Crystal record: ZrPtS4 (Cm)

This crystal was modelled from ZrMoS4 (Cm; itself made from MoS2 by substitution) by replacing Mo by Pt.

We optimised the atoms and lattice with plane-wave r2SCAN+D3(BJ) in our DFT code, keeping the symmetry. For comparison we relaxed it with rVV10 (our DFT code) and the hybrid HSE06+D3(BJ) (our DFT code).

Computing times, on virtual CPUs of a shared AMD EPYC server
Method | k-points | One run
r2SCAN+D3(BJ) (our DFT code) | 10×6×10 | 1.9 min on 1 CPU
rVV10 (our DFT code) | 10×6×10 | 75 s on 1 CPU
r2SCAN (our DFT code) | 10×6×10 | 74 s on 1 CPU
r2SCAN-L (VASP) | 10×6×10 | not given
HISS (our DFT code) | 8×5×8 | 1.7 min on 4 CPUs
HSE06+D3(BJ) (our DFT code) | 8×5×8 | 58 s on 4 CPUs
One run is the wall time to compute the 6-atom cell from scratch, at fixed geometry with those k-points, plus any analysis of its bands, orbitals and charges, which differs between methods.

The formation energy's elemental references include the S8 molecule. HSE06+D3(BJ) (our DFT code): In tests on layered crystals, this functional made a layer's own lattice about 1% too small, and put the layers about 3% too close. The density of states is a broadened average over interpolated bands, and can be 20% or more from the value at the Fermi level itself.

Formation energy (eV/atom): r2SCAN+D3(BJ) gives −0.905, rVV10 gives −0.831, HSE06+D3(BJ) gives −0.910
Volume per atom (Å³): r2SCAN+D3(BJ) gives 20.03, rVV10 gives 20.62, HSE06+D3(BJ) gives 18.89
Bulk modulus (GPa): rVV10 gives 45, HSE06+D3(BJ) gives 51
Density of states at E_F (states/eV per atom): r2SCAN+D3(BJ) gives 0.29, rVV10 gives 0.36

It has no band gap in r2SCAN+D3(BJ), and the states at the Fermi level are mainly S p and Pt d. The tight-binding model GFN1-xTB has no result, as it relaxes the crystal to another structure.

At 0 K, r2SCAN+D3(BJ) finds no imaginary vibration at the zone centre.

data_ZrPtS4
_symmetry_space_group_name_H-M 'Cm'
_symmetry_Int_Tables_number 8
_cell_length_a 12.048
_cell_length_b 3.554
_cell_length_c 5.687
_cell_angle_alpha 90
_cell_angle_beta 99.18
_cell_angle_gamma 90
loop_
_atom_site_label
_atom_site_fract_x
_atom_site_fract_y
_atom_site_fract_z
S1 0.8734 0 0.308
S2 0.1242 0 0.3935
S3 0.3701 0 0.7805
S4 0.6333 0 0.8711
Zr1 0.0006 0 0.992
Pt1 0.5004 0 0.4889